Relaxed structures: V3Cr5

One point defect at a time was put into V3Cr5: V-on-Cr antisite (next to 8 Cr); V-on-Cr antisite (next to 2 Cr and 6 V). The perfect cell has 32 atoms. Its lattice was held, and the atoms relaxed.

V3Cr5 (Im-3m), relaxed in r2SCAN+rVV10:
{"group": "Im-3m", "cell": {"a": 5.742}, "sites": [["Cr", "2a", 0, 0, 0], ["Cr", "8c", 0.25, 0.25, 0.25], ["V", "6b", 0, 0, 0.5]]}

A neutral V-on-Cr antisite (next to 8 Cr) in V3Cr5 (Im-3m), 32-atom cell, relaxed in r2SCAN:
{"group": "Fm-3m", "cell": {"a": 11.511}, "sites": [["Cr", "4b", 0, 0, 0.5], ["Cr", "8c", 0.25, 0.25, 0.25], ["Cr", "32f", 0.1246, 0.1246, 0.3754], ["Cr", "32f", 0.1262, 0.1262, 0.1262], ["V", "4a", 0, 0, 0], ["V", "24d", 0, 0.25, 0.25], ["V", "24e", 0, 0, 0.25]]}

A neutral V-on-Cr antisite (next to 8 Cr) in V3Cr5 (Im-3m), 32-atom cell, relaxed in PBEsol:
{"group": "Fm-3m", "cell": {"a": 11.442}, "sites": [["Cr", "4b", 0, 0, 0.5], ["Cr", "8c", 0.25, 0.25, 0.25], ["Cr", "32f", 0.1247, 0.1247, 0.3753], ["Cr", "32f", 0.126, 0.126, 0.126], ["V", "4a", 0, 0, 0], ["V", "24d", 0, 0.25, 0.25], ["V", "24e", 0, 0, 0.2502]]}

A neutral V-on-Cr antisite (next to 8 Cr) in V3Cr5 (Im-3m), 32-atom cell, relaxed in r2SCAN+rVV10:
{"group": "Fm-3m", "cell": {"a": 11.483}, "sites": [["Cr", "4b", 0, 0, 0.5], ["Cr", "8c", 0.25, 0.25, 0.25], ["Cr", "32f", 0.1246, 0.1246, 0.3754], ["Cr", "32f", 0.1262, 0.1262, 0.1262], ["V", "4a", 0, 0, 0], ["V", "24d", 0, 0.25, 0.25], ["V", "24e", 0, 0, 0.2501]]}

A neutral V-on-Cr antisite (next to 2 Cr and 6 V) in V3Cr5 (Im-3m), 32-atom cell, relaxed in r2SCAN:
{"group": "R-3m", "cell": {"a": 8.139, "c": 19.937}, "sites": [["Cr", "3a", 0, 0, 0], ["Cr", "6c", 0, 0, 0.1244], ["Cr", "6c", 0, 0, 0.25], ["Cr", "6c", 0, 0, 0.3742], ["Cr", "9d", 0, 0.5, 0.5], ["Cr", "9e", 0, 0.5, 0], ["Cr", "18h", 0.0005, 0.5002, 0.2499], ["V", "3b", 0, 0, 0.5], ["V", "18h", 0.0007, 0.5004, 0.6252], ["V", "18h", 0.0038, 0.5019, 0.8754]]}

A neutral V-on-Cr antisite (next to 2 Cr and 6 V) in V3Cr5 (Im-3m), 32-atom cell, relaxed in PBEsol:
{"group": "R-3m", "cell": {"a": 8.091, "c": 19.819}, "sites": [["Cr", "3a", 0, 0, 0], ["Cr", "6c", 0, 0, 0.1245], ["Cr", "6c", 0, 0, 0.25], ["Cr", "6c", 0, 0, 0.3743], ["Cr", "9d", 0, 0.5, 0.5], ["Cr", "9e", 0, 0.5, 0], ["Cr", "18h", 0, 0.5, 0.25], ["V", "3b", 0, 0, 0.5], ["V", "18h", 0.0006, 0.5003, 0.6252], ["V", "18h", 0.0032, 0.5016, 0.8753]]}

A neutral V-on-Cr antisite (next to 2 Cr and 6 V) in V3Cr5 (Im-3m), 32-atom cell, relaxed in r2SCAN+rVV10:
{"group": "R-3m", "cell": {"a": 8.12, "c": 19.89}, "sites": [["Cr", "3a", 0, 0, 0], ["Cr", "6c", 0, 0, 0.1244], ["Cr", "6c", 0, 0, 0.25], ["Cr", "6c", 0, 0, 0.3742], ["Cr", "9d", 0, 0.5, 0.5], ["Cr", "9e", 0, 0.5, 0], ["Cr", "18h", 0.0004, 0.5002, 0.2499], ["V", "3b", 0, 0, 0.5], ["V", "18h", 0.0007, 0.5004, 0.6252], ["V", "18h", 0.0038, 0.5019, 0.8754]]}
